Crystal record: Mo2SSe2Te (P21/m)

The starting structure is that of MoSSe (P-3m1), with 1/2 of the S replaced by Te in one ordered arrangement.

How was it computed?
We optimised the atoms and lattice with plane-wave r2SCAN+D3(BJ) in VASP, keeping the symmetry. We then ran the hybrid HSE06@PBE (GPAW) on the result. For comparison we relaxed it with PBE+D3(BJ) (GPAW).

Computing times, on virtual CPUs of a shared server
Method | k-points | One run
r2SCAN+D3(BJ) (VASP) | 5×8×2 | not given
r2SCAN+D3(BJ) (GPAW) | 5×8×2 | 6.7 min on 8 CPUs
PBE+D3(BJ) (GPAW) | 5×8×2 | 2.3 min on 6 CPUs
r2SCAN (VASP) | 5×8×2 | not given
HSE06@PBE (GPAW) | 3×4×1 | 2.3 min on 2 CPUs
One run is the wall time to compute the 12-atom cell from scratch, at fixed geometry with those k-points, plus any analysis of its bands, orbitals and charges, which differs between methods.

The HSE06@PBE k-mesh misses a band edge, which was reached by a step of 0.29 eV along the r2SCAN+D3(BJ) bands. Spin-orbit coupling is left out of the properties listed below, though the crystal holds Te. The formation energy's elemental references include the S8 molecule. In r2SCAN+D3(BJ), the conduction edge lies off the points of symmetry and was only roughly located, which at times puts the electron mass 10% or more off.

Where are the atoms?
The crystal is monoclinic (P21/m). Its primitive cell in extended XYZ format, in Å:
12
Lattice="5.7359 0 -0.1579 0 3.3263 0 -0.3729 0 13.5483" pbc="T T T"
S 3.466 0.832 4.658
S 1.897 2.495 8.732
Se 4.856 0.832 11.753
Se 0.507 2.495 1.637
Se 1.968 2.495 11.907
Se 3.395 0.832 1.484
Mo 4.344 2.495 3.151
Mo 3.806 2.495 10.173
Mo 1.558 0.832 3.217
Mo 1.019 0.832 10.239
Te 0.617 2.495 5.14
Te 4.747 0.832 8.25

What does the calculation predict?
Property | r2SCAN+D3(BJ) | HSE06@PBE | PBE+D3(BJ)
Band gap (eV) | 0.95 | 1.37 | 0.76
Formation energy (eV/atom) | −0.698 | n/a | −0.648
Volume per atom (Å³) | 21.52 | n/a | 20.62
Harmonic-mean electron mass (m_e) | 0.668 | n/a | 0.609

In r2SCAN+D3(BJ) the gap is indirect; the valence edge is mainly Mo d; the conduction edge is mainly Mo d.

What is known of its stability?
At 0 K, the machine-learned potential PET-MAD-S 1.6+D3(BJ) finds no imaginary vibration in a supercell of 24 atoms.